Relaxed structures: SnS2

Films of SnS2 with (110) faces were cut to different thicknesses. Each has the bulk's composition, and bare surfaces. The in-plane lattice was held at the bulk's, and all atoms relaxed.

SnS2 (I-42d), relaxed in LDA (GPAW):
{"group": "I-42d", "cell": {"a": 5.358, "c": 10.433}, "sites": [["S", "8d", 0.2202, 0.25, 0.625], ["Sn", "4a", 0, 0, 0]]}

The (110) surface of SnS2 (I-42d), 5.7 Å film, relaxed in LDA (GPAW):
9
Lattice="6.4473 -0.0057 0 -1.9909 6.1322 0 0 0 17.0244" pbc="T T F"
S 1.579 5.011 6.547
S 0.039 1.14 6.961
S 3.675 2.186 7.444
Sn 1.452 2.953 7.666
Sn 3.035 0.134 8.512
Sn -0.134 0.773 9.359
S -0.711 5.026 9.581
S 1.155 2.675 10.063
S 4.395 0.012 10.477

The (110) surface of SnS2 (I-42d), 7.6 Å film, relaxed in LDA (GPAW):
12
Lattice="6.4473 -0.0057 0 -1.9909 6.1322 0 0 0 18.925" pbc="T T F"
S -0.047 1.938 6.316
S 2.436 5.311 6.622
Sn 1.617 3.121 7.16
S -0.797 5.36 8.394
S 3.539 2.515 8.483
Sn 3.397 0.137 8.553
Sn 0.174 0.14 10.372
S 0.315 2.518 10.442
S 2.427 5.357 10.531
Sn 4.841 3.118 11.765
S -0.787 5.313 12.303
S 3.176 1.935 12.609

The (110) surface of SnS2 (I-42d), 9.5 Å film, relaxed in LDA (GPAW):
15
Lattice="6.4473 -0.0057 0 -1.9909 6.1322 0 0 0 20.8255" pbc="T T F"
S -0.08 1.854 6.26
S 2.38 5.257 6.706
Sn 1.573 3.028 7.133
S -0.882 5.206 8.435
S 3.466 2.437 8.476
Sn 3.284 0.066 8.612
S 0.041 2.328 10.157
Sn -1.919 6.08 10.413
S 2.254 5.371 10.668
Sn 5.405 2.982 12.214
S 3.205 2.079 12.35
S -0.768 5.362 12.39
Sn 2.06 3.697 13.692
S 0.188 2.244 14.119
S 2.668 5.632 14.565
